Relaxed structures: GaSe

A second layer was laid on a sheet of GaSe, in different stackings. The atoms and the in-plane lattice relaxed, and the threefold axis kept the layers from sliding.

A sheet of GaSe, two layers, parallel, Se over Ga, relaxed in r2SCAN+D3(BJ) (VASP):
8
Lattice="3.7531 0 0 -1.8766 3.2503 0 0 0 25.6182" pbc="T T F"
Se 1.877 1.083 6.368
Ga 0 0 7.528
Ga 0 0 9.962
Se 1.877 1.083 11.121
Se 0 0 14.497
Ga 0 2.167 15.656
Ga 0 2.167 18.09
Se 0 0 19.25

A sheet of GaSe, two layers, parallel, Se over Ga, relaxed in rev-vdW-DF2 (Quantum ESPRESSO):
8
Lattice="3.7863 0 0 -1.8932 3.2791 0 0 0 25.6182" pbc="T T F"
Se 1.893 1.093 6.37
Ga 0 0 7.549
Ga 0 0 9.998
Se 1.893 1.093 11.181
Se 0 0 14.438
Ga 0 2.186 15.619
Ga 0 2.186 18.069
Se 0 0 19.249

A sheet of GaSe, two layers, parallel, Se over Ga, relaxed in LDA (GPAW):
8
Lattice="3.7183 0 0 -1.8591 3.2201 0 0 0 25.6182" pbc="T T F"
Se 1.859 1.073 6.511
Ga 0 0 7.683
Ga 0 0 10.095
Se 1.859 1.073 11.27
Se 0 0 14.349
Ga 0 2.147 15.523
Ga 0 2.147 17.935
Se 0 0 19.107

A sheet of GaSe, two layers, parallel, Se over Se, relaxed in LDA (GPAW):
8
Lattice="3.7136 0 0 -1.8568 3.216 0 0 0 26.3182" pbc="T T F"
Se 1.857 1.072 6.485
Ga 0 0 7.659
Ga 0 0 10.071
Se 1.857 1.072 11.247
Se 1.857 1.072 15.071
Ga 0 0 16.247
Ga 0 0 18.659
Se 1.857 1.072 19.833

A sheet of GaSe, two layers, turned 180°, Se over Se, relaxed in r2SCAN+D3(BJ) (VASP):
8
Lattice="3.7495 0 0 -1.8747 3.2472 0 0 0 26.3182" pbc="T T F"
Se 1.875 1.082 6.447
Ga 0 0 7.609
Ga 0 0 10.039
Se 1.875 1.082 11.201
Se 1.875 1.082 15.118
Ga 0 2.165 16.279
Ga 0 2.165 18.709
Se 1.875 1.082 19.871

A sheet of GaSe, two layers, turned 180°, Se over Se, relaxed in rev-vdW-DF2 (Quantum ESPRESSO):
8
Lattice="3.7789 0 0 -1.8894 3.2726 0 0 0 26.3182" pbc="T T F"
Se 1.889 1.091 6.399
Ga 0 0 7.582
Ga 0 0 10.031
Se 1.889 1.091 11.216
Se 1.889 1.091 15.102
Ga 0 2.182 16.287
Ga 0 2.182 18.736
Se 1.889 1.091 19.919

A sheet of GaSe, two layers, turned 180°, Se over Se, relaxed in LDA (GPAW):
8
Lattice="3.7135 0 0 -1.8568 3.216 0 0 0 26.3182" pbc="T T F"
Se 1.857 1.072 6.486
Ga 0 0 7.659
Ga 0 0 10.071
Se 1.857 1.072 11.248
Se 1.857 1.072 15.07
Ga 0 2.144 16.247
Ga 0 2.144 18.659
Se 1.857 1.072 19.832

A sheet of GaSe, two layers, turned 180°, Se over a hollow, relaxed in LDA (GPAW):
8
Lattice="3.7204 0 0 -1.8602 3.222 0 0 0 25.6182" pbc="T T F"
Se 1.86 1.074 6.532
Ga 0 0 7.702
Ga 0 0 10.115
Se 1.86 1.074 11.287
Se 0 2.148 14.331
Ga 0 0 15.503
Ga 0 0 17.916
Se 0 2.148 19.087
